Relaxed structures: Cd5S3SeTe

In Cd5S3SeTe, every Cd atom was replaced by Mg, Zn or Hg. Each began in the structure of Cd5S3SeTe, and the atoms and the lattice relaxed within its symmetry.

Hg5S3SeTe (R3m), held on the lattice of Cd5S3SeTe, relaxed in PBEsol (VASP):
{"group": "R3m", "cell": {"a": 4.247, "c": 52.249}, "sites": [["Hg", "3a", 0, 0, 0.0009], ["Hg", "3a", 0, 0, 0.2039], ["Hg", "3a", 0, 0, 0.3971], ["Hg", "3a", 0, 0, 0.6051], ["Hg", "3a", 0, 0, 0.7936], ["S", "3a", 0, 0, 0.0496], ["S", "3a", 0, 0, 0.4459], ["S", "3a", 0, 0, 0.6533], ["Se", "3a", 0, 0, 0.2535], ["Te", "3a", 0, 0, 0.8471]]}
